Crystal record: NbRe3S4Se4 (P3m1)

NbRe3S4Se4 was modelled from NbW3S4Se4 (P3m1; itself made from WSe2 by substitution) by replacing W by Re.

Structure relaxed by PBE+D3(BJ) in the program VASP.

Computing times, on virtual CPUs of a shared server
Method | k-points | One run
PBE+D3(BJ) (VASP) | 11×11×1 | 18 min on 4 CPUs
One run is the wall time to compute the 12-atom cell from scratch, at fixed geometry with those k-points, plus any analysis of its bands, orbitals and charges, which differs between methods.

A machine-learned potential finds that this structure, once disturbed, distorts and gains at least 48 meV per atom. The density of states is a broadened average over interpolated bands, and can be 20% or more from the value at the Fermi level itself. The formation energy's elemental references include the S8 molecule. The spins were started parallel, and another order may lie lower.

The crystal is trigonal (P3m1). Its primitive cell in extended XYZ format, in Å:
12
Lattice="1.6406 -2.8416 0 1.6406 2.8416 0 0 0 24.0316" pbc="T T T"
S 1.641 -0.947 10.532
S 1.641 -0.947 7.587
S 1.641 -0.947 22.505
S 1.641 0.947 16.514
Se 1.641 0.947 4.777
Se 1.641 0.947 1.307
Se 1.641 -0.947 19.371
Se 1.641 0.947 13.366
Nb 1.641 -0.947 3.042
Re 1.641 0.947 9.06
Re 1.641 0.947 21.056
Re 1.641 -0.947 15.073

Formation energy (eV/atom): PBE+D3(BJ) gives −0.415
Spin moment per atom (μB): PBE+D3(BJ) gives 0.03
Volume per atom (Å³): PBE+D3(BJ) gives 18.67
Density of states within 0.4 eV of E_F (states/eV per atom): PBE+D3(BJ) gives 0.81

It has no band gap in PBE+D3(BJ), and the states at the Fermi level are mainly Re d.